Relaxed structures: Co4Ni4Ge3Si5

In Co4Ni4Ge3Si5, every Co atom was replaced by Ru, Pd or Ir. Each began in the structure of Co4Ni4Ge3Si5, and the atoms and the lattice relaxed within its symmetry.

Pd4Ni4Ge3Si5 (Pm), held on the lattice of Co4Ni4Ge3Si5, relaxed in PBEsol:
{"group": "Pm", "cell": {"a": 5.797, "b": 3.142, "c": 10.587, "beta": 90.17}, "sites": [["Ge", "1a", 0.5891, 0, 0.5904], ["Ge", "1a", 0.9348, 0, 0.3523], ["Ge", "1b", 0.4175, 0.5, 0.421], ["Ni", "1a", 0.1793, 0, 0.5177], ["Ni", "1b", 0.6936, 0.5, 0.7462], ["Ni", "1b", 0.8133, 0.5, 0.9905], ["Ni", "1b", 0.8203, 0.5, 0.4993], ["Pd", "1a", 0.1823, 0, 0.9975], ["Pd", "1a", 0.31, 0, 0.2465], ["Pd", "1a", 0.3112, 0, 0.7545], ["Pd", "1b", 0.6875, 0.5, 0.2432], ["Si", "1a", 0.5873, 0, 0.0786], ["Si", "1a", 0.9058, 0, 0.8368], ["Si", "1b", 0.0555, 0.5, 0.6604], ["Si", "1b", 0.0599, 0.5, 0.155], ["Si", "1b", 0.4526, 0.5, 0.91]]}
